Relaxed structures: PtPdSi

In PtPdSi, one Pt atom in 8 was replaced by Co, Ag or Au. All runs used one cell of 24 atoms, in which the atoms and the lattice relaxed.

PtPdSi (I-4m2), relaxed in PBEsol (VASP):
{"group": "I-4m2", "cell": {"a": 4.017, "c": 5.639}, "sites": [["Pd", "2d", 0, 0.5, 0.75], ["Pt", "2c", 0, 0.5, 0.25], ["Si", "2a", 0, 0, 0]]}

Co substituting for Pt in PtPdSi (I-4m2), 1 in 8, relaxed in PBEsol (VASP):
{"group": "I-4m2", "cell": {"a": 7.976, "c": 11.271}, "sites": [["Co", "2a", 0, 0, 0], ["Pd", "2c", 0, 0.5, 0.25], ["Pd", "2d", 0, 0.5, 0.75], ["Pd", "4e", 0, 0, 0.2486], ["Pd", "8g", 0.2486, 0.2486, 0], ["Pt", "2b", 0, 0, 0.5], ["Pt", "4f", 0, 0.5, 0.0006], ["Pt", "8h", 0.2493, 0.2507, 0.25], ["Si", "8i", 0, 0.2419, 0.1209], ["Si", "8i", 0, 0.2502, 0.6251]]}

Ag substituting for Pt in PtPdSi (I-4m2), 1 in 8, relaxed in PBEsol (VASP):
{"group": "I-4m2", "cell": {"a": 8.085, "c": 11.234}, "sites": [["Ag", "2a", 0, 0, 0], ["Pd", "2c", 0, 0.5, 0.25], ["Pd", "2d", 0, 0.5, 0.75], ["Pd", "4e", 0, 0, 0.2484], ["Pd", "8g", 0.2483, 0.2483, 0], ["Pt", "2b", 0, 0, 0.5], ["Pt", "4f", 0, 0.5, 0.5009], ["Pt", "8h", 0.2487, 0.2513, 0.75], ["Si", "8i", 0, 0.2489, 0.6241], ["Si", "8i", 0, 0.2574, 0.1289]]}

Au substituting for Pt in PtPdSi (I-4m2), 1 in 8, relaxed in PBEsol (VASP):
{"group": "I-4m2", "cell": {"a": 8.1, "c": 11.196}, "sites": [["Au", "2a", 0, 0, 0], ["Pd", "2c", 0, 0.5, 0.25], ["Pd", "2d", 0, 0.5, 0.75], ["Pd", "4e", 0, 0, 0.2491], ["Pd", "8g", 0.2492, 0.2492, 0], ["Pt", "2b", 0, 0, 0.5], ["Pt", "4f", 0, 0.5, 0.5006], ["Pt", "8h", 0.2491, 0.2509, 0.75], ["Si", "8i", 0, 0.2494, 0.6244], ["Si", "8i", 0, 0.2561, 0.1281]]}
